Hf3TaPd2Sb6 (Fmm2)

Hf3TaPd2Sb6 was derived from Zr2PdSb3 (P-4m2) by replacing Zr by Ta, then replacing 75% of the Ta by Hf in an ordered pattern.

Method
The DFT code relaxed the cell in r2SCAN, with the DFT code's soft PAW datasets, plane waves to 500 eV, Gaussian smearing of 0.1 eV. A copy was also relaxed with the hybrid HSE06 and PBEsol.

Computing times, on virtual CPUs of a shared AMD EPYC server
Method | k-points | One run
r2SCAN | 6×6×6 | 3.9 min on 1 CPU
PBEsol | 6×6×6 | 2 min on 1 CPU
r2SCAN+SOC | 6×6×6 | 2.7 min on 4 CPUs
HSE06 | 6×6×6 | 94 s on 16 CPUs
HISS | 6×6×6 | 94 s on 16 CPUs
One run is the wall time to compute the 12-atom cell from scratch, at fixed geometry with those k-points, plus any analysis of its bands, orbitals and charges, which differs between methods.

HSE06 tends to make a metal's bands too wide and its moments too large, so a GGA is often nearer to measurement. The density of states is a broadened average over interpolated bands, and can be 20% or more from the value at the Fermi level itself.

Properties
Property | r2SCAN | HSE06 | PBEsol
Formation energy (eV/atom) | −0.433 | −0.515 | −0.439
Volume per atom (Å³) | 21.68 | 21.51 | 21.08
Bulk modulus (GPa) | n/a | n/a | 121
Density of states within 0.4 eV of E_F (states/eV per atom) | 0.49 | 0.38 | 0.54
Shear modulus (GPa) | n/a | n/a | 42
Debye temperature from elasticity (K) | n/a | n/a | 238

It has no band gap in r2SCAN, and the states at the Fermi level are mainly Hf d and Sb p. It has none in HSE06 or HISS either.

Stability
At 0 K, r2SCAN finds no imaginary vibration at the zone centre. Its r2SCAN energy of mixing from Ta2PdSb3 and Hf2PdSb3 in the P-4m2 structure is +3 meV/atom.

Structure
The crystal is orthorhombic (Fmm2). Its primitive cell in fractional coordinates:
a, b, c = 5.549, 5.549, 9.334 Å; α, β, γ = 107.69°, 107.69°, 88.73°
Hf 0.3807 0.8807 0.2613
Hf 0.8807 0.3807 0.2613
Hf 0.1186 0.1186 0.7371
Ta 0.6212 0.6212 0.7425
Pd 0.9957 0.9957 0.9905
Pd 0.4948 0.4948 0.9905
Sb 0.9976 0.5013 0.9989
Sb 0.5013 0.9976 0.9989
Sb 0.5629 0.0629 0.6257
Sb 0.0629 0.5629 0.6257
Sb 0.9389 0.9389 0.3778
Sb 0.4448 0.4448 0.3897